Er3PrFe14Si6 (P6/mmm)

The starting structure is that of Er2Co7B3 (P6/mmm), with the Er on one of its sites replaced by Pr, Co replaced by Fe, and B replaced by Si.

Method
VASP relaxed the atoms and the lattice in PBE, with PBE PAW potentials (Si, Fe_pv, Pr_3, Er_3), a 520 eV cutoff, Gaussian smearing of 0.1 eV and 6×6×2 k-points along the computed cell's own vectors. The spins are collinear and spin–orbit coupling is left out, so no moment has an orbital part. An atom's moment is the part within a sphere round it, so the atoms' moments needn't add up to the cell's. In a test, such moments on V to Ni lay typically 0.2 to 0.4 μB from measured ordered moments. In a test, a search of spin orders like the one below ended with antiparallel spins for three in four known antiferromagnets, and with parallel ones for seven in eight ferromagnets.

Computing times, on virtual CPUs of a shared server
Method | k-points | Work | Runs | Total CPU time
PBE (VASP) | 6×6×2 | 1 cell of 24 atoms, relaxed | 8 | 28 h
A total includes any relaxation, mostly from another method's geometry, and further runs for band edges, spin states, other properties or references, whose cells and meshes can differ.

The 4f electrons of Pr are frozen in the core, as in Pr³⁺, so no computed moment includes theirs. By Hund's rules the free ion has 3.2 μB, from spin and orbit together, and a crystal's field can lower that. The 4f electrons of Er are frozen in the core, as in Er³⁺, so no computed moment includes theirs. By Hund's rules the free ion has 9 μB, from spin and orbit together, and a crystal's field can lower that. The PBE formation energy is against the pure elements, each relaxed by the same method, and has no fitted corrections. In a test on known compounds, such values lay typically 0.05 eV per atom from measured enthalpies, and over 0.18 in one case of ten. It doesn't show whether the crystal is stable against other compounds.

Results
Net spin moment of the 24-atom cell, without the 4f electrons of Pr and Er: PBE gives 7.24 μB
Formation energy: PBE gives −0.399 eV/atom
Volume: PBE gives 14.27 Å³ per atom

In PBE the state given has antiparallel spins that don't cancel, and no gap or one of under 0.1 eV. Its spins started with sizes of 3 μB on Fe. The crystal was first relaxed from a start with parallel spins, and two other patterns of signs were then tried at that geometry. The lower lay 6 meV per atom of Fe below the first state, so it was relaxed in its turn and is the one given. The first had antiparallel spins that don't cancel, with a net moment of 22.49 μB for this cell. So small a difference leaves the true order open. The relaxation kept the symmetry of the atoms and their starting spins. Any distortions of under 0.02 Å were then averaged out.

Structure
The crystal is hexagonal, P6/mmm (No. 191), with a = 5.135 Å, c = 15.005 Å. These and the sites are of the conventional cell, and the computed one has 24 atoms.

Element | Site | Position | Spin moment in PBE, without the 4f electrons of Pr and Er (μB)
Si | 2d | 1/3, 2/3, 1/2 | 0.06
Si | 4h | 1/3, 2/3, 0.2559 | −0.02
Fe | 2c | 1/3, 2/3, 0 | 2.38
Fe | 6i | 0, 1/2, 0.1322 | 1.97
Fe | 6i | 0, 1/2, 0.3777 | −1.45
Pr | 1a | 0, 0, 0 | −0.23
Er | 1b | 0, 0, 1/2 | 0.29
Er | 2e | 0, 0, 0.2557 | −0.13